Tetragonal BaSr2SnN from first principles

The starting structure is a calculated one from the Alexandria database (agm001650170).

r2SCAN: meta-GGA DFT (our DFT code), gave the structure
HSE06: hybrid DFT (our DFT code), relaxed for itself

Computing times, on virtual CPUs of a shared AMD EPYC server
Method | k-points | One run
r2SCAN (our DFT code) | 7×7×7 | 42 s on 1 CPU
r2SCAN (VASP) | 7×7×7 | not given
r2SCAN-L (VASP) | 7×7×7 | not given
LAK (VASP) | 7×7×7 | not given
HSE06 (our DFT code) | 7×7×7 | 43 s on 4 CPUs
One run is the wall time to compute the 5-atom cell from scratch, at fixed geometry with those k-points, plus any analysis of its bands, orbitals and charges, which differs between methods.

The plasma energy is the unscreened one, from the bands' slopes on the Fermi surface, which was sampled on a fine grid of its own, and not on the k-mesh. It is not the plasmon's energy, which is shifted by transitions between bands. Among metals that have been measured, Drude fits to optical data mostly come within 10% of such values for simple and noble metals. They are up to about 40% lower for transition metals and their compounds, and lower still for strongly correlated ones. The mean over directions is a root mean square. The product ρλ of resistivity and mean free path follows from the Fermi surface alone, which was sampled on a fine grid of its own, and not on the k-mesh. It assumes one mean free path λ for all electrons, and gives neither ρ nor λ by itself. The smaller it is, the less resistivity a thin film's or wire's surfaces add. As a guide to real films it is rough: among metals that have been measured, fits to resistivity against thickness match it for some, and are larger for most, at times tenfold. The mean over directions is a harmonic one, and can be far from the value in any one direction: here the values in the basal plane and along c differ by a factor of up to 1.7. HSE06 tends to make a metal's bands too wide and its moments too large, so a GGA is often nearer to measurement.

Method | Formation energy (eV/atom) | Volume per atom (Å³) | Drude plasma energy (mean over directions), in eV | Resistivity times mean free path, ρλ (mean over directions), in 10⁻¹⁶ Ω m²
r2SCAN | −0.730 | 30.23 | 2.98 | 19.7
HSE06 | −0.563 | 30.48 | n/a | n/a

It has no band gap in r2SCAN, and the states at the Fermi level are mainly Sn p and N p. It has none in HSE06 either. LDA in the program VASP disagrees on the volume per atom, giving 28.04 Å³.

At 0 K, PBEsol in our DFT code finds no imaginary vibration in a supercell of 40 atoms, though the machine-learned potential MACE-MPA-0 finds it unstable, with imaginary vibration in a supercell of 40 atoms (down to 39i cm⁻¹).

The crystal is tetragonal (P4/mmm). Its primitive cell in POSCAR format:
BaSr2SnN
1.0
5.3012 0 0
0 5.3012 0
0 0 5.3789
N Sr Sn Ba
1 2 1 1
Direct
0 0 0.5
0 0.5 0.5
0.5 0 0.5
0.5 0.5 0
0 0 0